Trigonal KCd2Hg2Sb3 from first principles

KCd2Hg2Sb3 was derived from KCd2Zn2As3 (R-3m) by replacing Zn by Hg, then replacing As by Sb.

r2SCAN: meta-GGA DFT (VASP), gave the structure
PBEsol: plane-wave DFT (VASP), relaxed for itself
PET-MAD-S 1.6: machine-learned potential, relaxed for itself

Computing times, on virtual CPUs of a shared Intel Xeon server
Method | k-points | One run
r2SCAN (VASP) | 9×9×9 | 4.3 min on 8 CPUs
PBEsol (VASP) | 9×9×9 | 3.2 min on 4 CPUs
rSCAN (VASP) | 9×9×9 | 9.9 min on 4 CPUs
SCAN+rVV10 (VASP) | 9×9×9 | 6.3 min on 6 CPUs
PET-MAD-S 1.6 | n/a | under 1 s on 1 CPU
One run is the wall time to compute the 8-atom cell from scratch, at fixed geometry with those k-points, plus any analysis of its bands, orbitals and charges, which differs between methods.

A machine-learned potential finds that this structure, once disturbed, distorts and gains at least 12 meV per atom. The density of states is a broadened average over interpolated bands, and can be 20% or more from the value at the Fermi level itself.

{"space_group": "R-3m (No. 166, hexagonal axes)", "abc_angstrom": [4.796, 4.796, 38.799], "angles": [90, 90, 120], "sites": [["K", "3a", 0, 0, 0], ["Hg", "6c", 0, 0, 0.3994], ["Sb", "3b", 0, 0, 0.5], ["Sb", "6c", 0, 0, 0.2712], ["Cd", "6c", 0, 0, 0.1974]]}

Formation energy (eV/atom): r2SCAN gives −0.182, PBEsol gives −0.099, PET-MAD-S 1.6 gives −0.183
Volume per atom (Å³): r2SCAN gives 32.20, PBEsol gives 30.61, PET-MAD-S 1.6 gives 32.16
Bulk modulus (GPa): PET-MAD-S 1.6 gives 26
Density of states at E_F (states/eV per atom): r2SCAN gives 0.04, PBEsol gives 0.16

It has no band gap in r2SCAN.

At 0 K, PET-MAD-S 1.6 finds a vibration that is very soft or unstable.